Relaxed structures: InAlP2

A uniaxial stress strained InAlP2 along [1-100]. Positive strain is tensile. Indices refer to the conventional cell of the ordered crystal (P3m1). On the cubic axes of the simpler crystal in which Al and In aren't told apart, [1-100] is of the type <211>. The atoms and the rest of the lattice relaxed, so that the only stress is the imposed one.

InAlP2 (P3m1), +1% uniaxial strain along [1-100], relaxed in PBEsol (GPAW):
{"group": "Cm", "cell": {"a": 7.014, "b": 3.995, "c": 19.642, "beta": 90.26}, "sites": [["Al", "2a", 0.1663, 0.5, 0.8239], ["Al", "2a", 0.3331, 0, 0.6667], ["Al", "2a", 0.4998, 0.5, 0.509], ["In", "2a", 0.1659, 0.5, 0.343], ["In", "2a", 0.3325, 0, 0.1669], ["In", "2a", 0.4991, 0.5, 0.9911], ["P", "2a", 0.0005, 0, 0.1197], ["P", "2a", 0.0005, 0, 0.6299], ["P", "2a", 0.1671, 0.5, 0.9439], ["P", "2a", 0.1673, 0.5, 0.4727], ["P", "2a", 0.3339, 0, 0.7875], ["P", "2a", 0.3339, 0, 0.2956]]}

InAlP2 (P3m1), +2% uniaxial strain along [1-100], relaxed in PBEsol (GPAW):
{"group": "Cm", "cell": {"a": 7.083, "b": 3.982, "c": 19.603, "beta": 90.5}, "sites": [["Al", "2a", 0.1661, 0.5, 0.8239], ["Al", "2a", 0.3328, 0, 0.6666], ["Al", "2a", 0.4997, 0.5, 0.5089], ["In", "2a", 0.1652, 0.5, 0.3428], ["In", "2a", 0.3318, 0, 0.1667], ["In", "2a", 0.4983, 0.5, 0.9909], ["P", "2a", 0.001, 0, 0.1199], ["P", "2a", 0.001, 0, 0.63], ["P", "2a", 0.1675, 0.5, 0.9441], ["P", "2a", 0.1679, 0.5, 0.4728], ["P", "2a", 0.3343, 0, 0.2958], ["P", "2a", 0.3344, 0, 0.7877]]}

InAlP2 (P3m1), +3% uniaxial strain along [1-100], relaxed in PBEsol (GPAW):
{"group": "Cm", "cell": {"a": 7.153, "b": 3.97, "c": 19.563, "beta": 90.73}, "sites": [["Al", "2a", 0.1659, 0.5, 0.8238], ["Al", "2a", 0.3326, 0, 0.6665], ["Al", "2a", 0.4996, 0.5, 0.5087], ["In", "2a", 0.1645, 0.5, 0.3426], ["In", "2a", 0.3311, 0, 0.1665], ["In", "2a", 0.4975, 0.5, 0.9907], ["P", "2a", 0.0014, 0, 0.12], ["P", "2a", 0.0015, 0, 0.6301], ["P", "2a", 0.1679, 0.5, 0.9443], ["P", "2a", 0.1684, 0.5, 0.4729], ["P", "2a", 0.3348, 0, 0.2959], ["P", "2a", 0.3348, 0, 0.7879]]}

InAlP2 (P3m1), +3% uniaxial strain along [1-100], other dimensions held, relaxed in PBEsol (GPAW):
{"group": "Cm", "cell": {"a": 7.152, "b": 4.009, "c": 19.68, "beta": 90.0}, "sites": [["Al", "2a", 0.0004, 0, 0.5088], ["Al", "2a", 0.1657, 0.5, 0.824], ["Al", "2a", 0.333, 0, 0.6666], ["In", "2a", 0.1649, 0.5, 0.3425], ["In", "2a", 0.3309, 0, 0.1665], ["In", "2a", 0.4969, 0.5, 0.9908], ["P", "2a", 0.0011, 0, 0.12], ["P", "2a", 0.0016, 0, 0.63], ["P", "2a", 0.1672, 0.5, 0.9444], ["P", "2a", 0.169, 0.5, 0.4727], ["P", "2a", 0.3343, 0, 0.7878], ["P", "2a", 0.3351, 0, 0.2958]]}
